Relaxed structures: VNi2

Films of VNi2 with (010) faces were cut to different thicknesses. Each has the bulk's composition, and bare surfaces. The in-plane lattice was held at the bulk's, and all atoms relaxed.

The (010) surface of VNi2 (Immm), 3.5 Å film, relaxed in PBEsol (VASP):
6
Lattice="7.5053 0 0 0 2.4971 0 0 0 14.7603" pbc="T T F"
Ni 1.288 1.249 6.517
Ni 6.217 1.249 6.517
V 3.753 1.249 6.675
V 0 0 8.085
Ni 2.465 0 8.243
Ni 5.04 0 8.243

The (010) surface of VNi2 (Immm), 5.3 Å film, relaxed in PBEsol (VASP):
9
Lattice="7.5053 0 0 0 2.4971 0 0 0 16.5206" pbc="T T F"
Ni 1.272 1.249 6.516
Ni 6.234 1.249 6.516
V 3.753 1.249 6.583
V 0 0 8.26
Ni 2.497 0 8.26
Ni 5.009 0 8.26
V 3.753 1.249 9.938
Ni 1.272 1.249 10.004
Ni 6.234 1.249 10.004

The (010) surface of VNi2 (Immm), 7.0 Å film, relaxed in PBEsol (VASP):
12
Lattice="7.5053 0 0 0 2.4971 0 0 0 18.2809" pbc="T T F"
Ni 1.29 1.249 6.508
Ni 6.216 1.249 6.508
V 3.753 1.249 6.609
V 0 0 8.229
Ni 2.496 0 8.264
Ni 5.009 0 8.264
Ni 1.256 1.249 10.016
Ni 6.249 1.249 10.016
V 3.753 1.249 10.052
V 0 0 11.671
Ni 2.463 0 11.773
Ni 5.042 0 11.773
